Computed properties of NaAlSiO4 (I-4)

NaAlSiO4 was derived from AgAlSiO4 (I-4) by replacing Ag by Na.

VASP relaxed the cell in PBEsol, with PBE PAW potentials (O, Na_pv, Al, Si), a 520 eV cutoff, Gaussian smearing of 0.02 eV. That geometry also served for the hybrid HSE06 (Quantum ESPRESSO) and rMGGAC (VASP). A copy was also relaxed with the machine-learned potential SevenNet-0+D3(BJ).

Computing times, on virtual CPUs of a shared Intel Xeon server
Method | k-points | One run
PBEsol (VASP) | 7×7×7 | not given
rMGGAC (VASP) | 7×7×7 | not given
HSE06 (Quantum ESPRESSO) | 4×4×4 | 7.6 min on 16 CPUs
HSEsol (VASP) | 4×4×4 | not given
RPA@r2SCAN (VASP) | n/a | not given
HSE06+BSE (VASP) | 8×8×8 | not given
SevenNet-0+D3(BJ) | n/a | under 1 s on 1 CPU
One run is the wall time to compute the 7-atom cell from scratch, at fixed geometry with those k-points, plus any analysis of its bands, orbitals and charges, which differs between methods. Semilocal runs correct the energies, forces and stresses of HSEsol (VASP) for a coarse k-mesh, and a single run's time leaves them out. The time of a method with +BSE in its name includes its semilocal bands and screening, but not the run whose gap it borrows. The RPA's time for a cell covers about twenty starts of its program, on the primitive cell and several k-meshes, which count as one run.

rMGGAC is the meta-GGA MGGAC with a revised correlation, which also depends on the kinetic energy density.

{"space_group": "I-4 (No. 82)", "abc_angstrom": [5.007, 5.007, 7.514], "angles": [90, 90, 90], "sites": [["O", "8g", 0.3695, 0.2356, 0.1274], ["Al", "2b", 0, 0, 0.5], ["Si", "2d", 0.5, 0, 0.25], ["Na", "2a", 0, 0, 0]]}

Na has 4 O at 2.39 Å; Al has 4 O at 1.76 Å; Si has 4 O at 1.63 Å.

At 0 K, PBEsol finds no imaginary vibration at the zone centre. The RPA's numerical error is about 5 meV per atom in a crystal with a clear gap and 15 in one without, or at times three times that, so it doesn't resolve smaller differences. In RPA@r2SCAN (VASP), at the PBEsol geometry and so with some strain energy, this crystal's formation energy from the elements is −3.048 eV/atom.

Property | Method and value
Band gap (eV) | PBEsol gives 4.88, HSE06 gives 6.63, rMGGAC gives 6.00
Formation energy (eV/atom) | PBEsol gives −2.808, SevenNet-0+D3(BJ) gives −2.823
Volume per atom (Å³) | PBEsol gives 13.46, SevenNet-0+D3(BJ) gives 13.37
Mean static permittivity | PBEsol gives 5.4
Bulk modulus (GPa) | PBEsol gives 57, SevenNet-0+D3(BJ) gives 58
Harmonic-mean electron mass (m_e) | PBEsol gives 0.481
Long-wavelength refractive index | PBEsol gives 1.55
Shear modulus (GPa) | PBEsol gives 34, SevenNet-0+D3(BJ) gives 32

In PBEsol the gap is nearly direct; the valence edge is mainly O p; the conduction edge is mainly O s and Na s. Excitons were added by the Bethe-Salpeter equation (HSE06+BSE, in VASP), on r2SCAN bands moved rigidly to the gap of HSE06. In tests, such excitons' binding energies lay 10 to 90% above those of published calculations. The ions are held still. In a polar crystal their screening weakens the real binding, at times severalfold if it is well under 1 eV. The equation's k-mesh and limited bands can put its refractive index 5% off, or 10% near the absorption edge. HSE06's gap is often 1 to 3 eV too narrow in a wide-gap crystal, and about 1 eV in a thin film, which puts the excitons too low by as much, and an index up to 15% too high. In HSE06+BSE, the lowest direct exciton's binding energy is 1.27 eV and the mean refractive index at 589 nm is 1.57. The binding energy counts from the smallest direct gap, and that exciton is dark or weak.